Relaxed structures: ZnSnS2

Hydrostatic pressure was applied to ZnSnS2. The atoms and the lattice relaxed at each pressure.

ZnSnS2 (P-6m2), unstable to distortion according to a learned potential, relaxed in rev-vdW-DF2 (VASP):
{"group": "P-6m2", "cell": {"a": 3.842, "c": 17.25}, "sites": [["S", "2g", 0, 0, 0.2948], ["S", "2h", "1/3", "2/3", 0.1125], ["Sn", "2i", "2/3", "1/3", 0.3774], ["Zn", "2g", 0, 0, 0.1292]]}

ZnSnS2 (P-6m2), at 0.5 GPa, relaxed in rev-vdW-DF2 (VASP):
{"group": "P-6m2", "cell": {"a": 3.831, "c": 16.885}, "sites": [["S", "2g", 0, 0, 0.2939], ["S", "2h", "1/3", "2/3", 0.1102], ["Sn", "2i", "2/3", "1/3", 0.3786], ["Zn", "2g", 0, 0, 0.1285]]}

ZnSnS2 (P-6m2), at 1 GPa, relaxed in rev-vdW-DF2 (VASP):
{"group": "P-6m2", "cell": {"a": 3.819, "c": 16.623}, "sites": [["S", "2g", 0, 0, 0.2936], ["S", "2h", "1/3", "2/3", 0.1088], ["Sn", "2i", "2/3", "1/3", 0.3798], ["Zn", "2g", 0, 0, 0.1286]]}

ZnSnS2 (P-6m2), at 1.5 GPa, relaxed in rev-vdW-DF2 (VASP):
{"group": "P-6m2", "cell": {"a": 3.808, "c": 16.425}, "sites": [["S", "2g", 0, 0, 0.2931], ["S", "2h", "1/3", "2/3", 0.1075], ["Sn", "2i", "2/3", "1/3", 0.3805], ["Zn", "2g", 0, 0, 0.1289]]}
